Relaxed structures: Zr5Ti4Ir4

Films of Zr5Ti4Ir4 with (101) faces were cut to different thicknesses. Each has the bulk's composition, and bare surfaces. Indices refer to the conventional cell of the ordered crystal (I4/m). The in-plane lattice was held at the bulk's, and all atoms relaxed.

The (101) surface of Zr5Ti4Ir4 (I4/m), 4.0 Å film, relaxed in r2SCAN:
13
Lattice="7.8297 -0.0016 0 -0.5917 7.8073 0 0 0 16.3158" pbc="T T F"
Zr 5.702 7.573 6.592
Zr 2.501 1.773 6.817
Ti 3.394 4.96 7.089
Ti 5.655 2.971 7.202
Ir 0.005 1.667 7.861
Ir 4.02 0.054 8.021
Zr 0.589 6.713 8.158
Ir 5.579 5.563 8.295
Ir 1.764 3.951 8.454
Ti 3.943 2.645 9.114
Ti 6.205 0.657 9.227
Zr 7.098 3.844 9.499
Zr 3.305 5.851 9.724

The (101) surface of Zr5Ti4Ir4 (I4/m), 4.0 Å film, relaxed in PBEsol:
13
Lattice="7.765 0 0 -0.5852 7.7429 0 0 0 16.3158" pbc="T T F"
Zr 5.64 7.529 6.6
Zr 2.511 1.787 6.823
Ti 3.351 4.965 7.096
Ti 5.622 2.94 7.212
Ir 0.028 1.646 7.866
Ir 3.969 0.044 8.028
Zr 0.585 6.658 8.158
Ir 5.552 5.528 8.288
Ir 1.728 3.927 8.45
Ti 3.899 2.632 9.104
Ti 6.169 0.607 9.22
Zr 7.009 3.785 9.493
Zr 3.295 5.787 9.716

The (101) surface of Zr5Ti4Ir4 (I4/m), 7.9 Å film, relaxed in r2SCAN:
26
Lattice="7.8297 -0.0016 0 -0.5917 7.8073 0 0 0 20.2692" pbc="T T F"
Ti 3.644 5.609 6.779
Zr 1.431 1.459 7.015
Zr 5.667 7.797 7.302
Ir 1.836 4.051 7.426
Ti 6.929 3.26 7.5
Zr 0.622 6.32 7.899
Ir 3.567 0.177 7.959
Ti 3.839 2.914 8.322
Ir 5.773 5.23 8.31
Ir 7.455 1.326 9.178
Zr 3.483 5.736 9.706
Ti 5.012 0.968 9.978
Zr 0.905 3.788 9.967
Zr 2.045 0.735 10.303
Ti 5.768 3.554 10.291
Zr 6.705 6.593 10.563
Ir 3.325 3.196 11.091
Ti 6.941 1.608 11.947
Ir 4.415 7.099 11.959
Ir 7.213 4.345 12.31
Zr 1.736 6.011 12.37
Ir 1.114 0.473 12.843
Ti 3.851 1.262 12.769
Zr 4.521 4.533 12.968
Zr 1.519 3.064 13.254
Ti 6.544 6.72 13.49

The (101) surface of Zr5Ti4Ir4 (I4/m), 7.9 Å film, relaxed in PBEsol:
26
Lattice="7.765 0 0 -0.5852 7.7429 0 0 0 20.2692" pbc="T T F"
Ti 3.612 5.579 6.804
Zr 1.392 1.461 7.055
Zr 5.598 7.734 7.337
Ir 1.813 4.031 7.427
Ti 6.851 3.211 7.516
Zr 0.601 6.286 7.945
Ir 3.522 0.198 7.973
Ti 3.801 2.889 8.326
Ir 5.741 5.188 8.33
Ir 7.388 1.298 9.2
Zr 3.449 5.693 9.694
Zr 0.893 3.754 9.946
Ti 4.966 0.96 9.988
Zr 2.033 0.733 10.323
Ti 5.725 3.527 10.281
Zr 6.657 6.537 10.575
Ir 3.303 3.189 11.069
Ti 6.89 1.598 11.943
Ir 4.365 7.042 11.939
Ir 7.169 4.289 12.296
Zr 1.74 5.944 12.324
Ir 1.114 0.456 12.842
Ti 3.84 1.276 12.753
Zr 4.508 4.496 12.932
Zr 1.534 3.026 13.214
Ti 6.494 6.651 13.465

The (101) surface of Zr5Ti4Ir4 (I4/m), 11.9 Å film, relaxed in r2SCAN:
39
Lattice="7.8297 -0.0016 0 -0.5917 7.8073 0 0 0 24.2226" pbc="T T F"
Ti 3.675 5.577 6.742
Zr 1.479 1.407 6.976
Ir 1.83 4.036 7.329
Zr 5.739 7.719 7.264
Ti 6.805 3.121 7.527
Ir 3.634 0.162 7.922
Zr 0.624 6.323 8.04
Ir 5.815 5.195 8.327
Ti 3.771 2.93 8.361
Ir 7.611 1.222 9.164
Zr 3.525 5.798 9.601
Ti 5.149 0.96 9.831
Zr 0.887 3.663 9.786
Ti 5.705 3.56 10.318
Zr 2.21 0.682 10.516
Zr 6.681 6.483 10.873
Ir 3.207 3.197 10.965
Ti 7.294 1.588 11.739
Ir 4.244 7.131 11.85
Zr 1.769 5.618 12.111
Ir 7.124 4.104 12.373
Ti 4.666 1.839 12.483
Ir 0.924 0.232 13.258
Zr 4.688 4.751 13.35
Zr 1.92 2.746 13.707
Ti 5.663 7.675 13.905
Ti 6.811 2.467 14.392
Zr 2.651 7.573 14.437
Zr 0.013 5.438 14.622
Ir 4.348 2.206 15.059
Ti 0.359 0.499 15.862
Ir 5.553 6.04 15.895
Zr 2.914 4.913 16.183
Ir 0.496 3.267 16.301
Ti 5.155 0.306 16.696
Ir 1.708 7.201 16.894
Zr 5.629 3.516 16.959
Zr 2.651 2.022 17.246
Ti -0.137 5.659 17.481

The (101) surface of Zr5Ti4Ir4 (I4/m), 11.9 Å film, relaxed in PBEsol:
39
Lattice="7.765 0 0 -0.5852 7.7429 0 0 0 24.2226" pbc="T T F"
Ti 3.657 5.544 6.802
Zr 1.455 1.422 7.035
Zr 5.674 7.659 7.309
Ir 1.811 4.019 7.372
Ti 6.756 3.105 7.564
Ir 3.587 0.17 7.96
Zr 0.627 6.297 8.11
Ti 3.751 2.899 8.376
Ir 5.795 5.166 8.382
Ir 7.532 1.199 9.19
Zr 3.489 5.729 9.633
Zr 0.875 3.632 9.816
Ti 5.081 0.933 9.859
Ti 5.665 3.519 10.32
Zr 2.183 0.672 10.573
Zr 6.629 6.422 10.889
Ir 3.19 3.158 10.983
Ti 7.217 1.562 11.73
Ir 4.204 7.075 11.868
Zr 1.756 5.572 12.111
Ir 7.072 4.07 12.355
Ti 4.644 1.84 12.493
Ir 0.907 0.244 13.24
Zr 4.647 4.723 13.334
Zr 1.913 2.73 13.65
Ti 5.612 7.626 13.903
Ti 6.781 2.468 14.363
Zr 2.636 7.513 14.407
Zr 0.023 5.415 14.589
Ir 4.33 2.202 15.033
Ti 0.346 0.503 15.846
Ir 5.481 5.978 15.841
Zr 2.885 4.848 16.113
Ir 0.51 3.231 16.262
Ti 5.106 0.297 16.658
Zr 5.603 3.485 16.914
Ir 1.701 7.125 16.85
Zr 2.641 1.98 17.188
Ti -0.146 5.6 17.42
